Computed properties of Pt3Li3ZnSn (Pmm2)

This crystal was modelled from Pt3Cd3ZnSn (Pmm2; itself made from Ag3Sn by substitution) by replacing Cd by Li.

Method
The geometry is from LDA (VASP, 520 eV cutoff) under symmetry constraints. Values from the machine-learned potential PET-OMat-S follow a separate relaxation.

Computing times, on virtual CPUs of a shared server
Method | k-points | One run
LDA (VASP) | 8×6×7 | 4.7 min on 1 CPU
PET-OMat-S | n/a | under 1 s on 1 CPU
One run is the wall time to compute the 8-atom cell from scratch, at fixed geometry with those k-points, plus any analysis of its bands, orbitals and charges, which differs between methods.

The density of states is a broadened average over interpolated bands, and can be 20% or more from the value at the Fermi level itself.

Structure
data_Pt3Li3ZnSn
_symmetry_space_group_name_H-M 'Pmm2'
_symmetry_Int_Tables_number 25
_cell_length_a 4.35
_cell_length_b 5.574
_cell_length_c 4.743
_cell_angle_alpha 90
_cell_angle_beta 90
_cell_angle_gamma 90
loop_
_atom_site_label
_atom_site_fract_x
_atom_site_fract_y
_atom_site_fract_z
Zn1 0 0 0.3274
Li1 0.5 0 0.7052
Li2 0.5 0.2609 0.16
Sn1 0.5 0.5 0.6628
Pt1 0 0.5 0.318
Pt2 0 0.2405 0.8333

Properties
Property | LDA | PET-OMat-S
Formation energy (eV/atom) | −0.493 | −0.496
Volume per atom (Å³) | 14.38 | 15.33
Density of states at E_F (states/eV per atom) | 0.40 | n/a

It has no band gap in LDA, and the states at the Fermi level are mainly Pt d.

Stability
At 0 K, PET-OMat-S finds almost no stiffness against one strain.